Relaxed structures: CdZnS2

In CdZnS2, every S atom was replaced by Se or Te. Each began in the structure of CdZnS2, and the atoms and the lattice relaxed within its symmetry.

CdZnSe2 (P3m1), held on the lattice of CdZnS2, relaxed in PBE (VASP):
{"group": "P3m1", "cell": {"a": 4.008, "c": 6.631}, "sites": [["Cd", "1c", "2/3", "1/3", 0.0096], ["Se", "1a", 0, 0, 0.8526], ["Se", "1c", "2/3", "1/3", 0.3929], ["Zn", "1a", 0, 0, 0.4949]]}
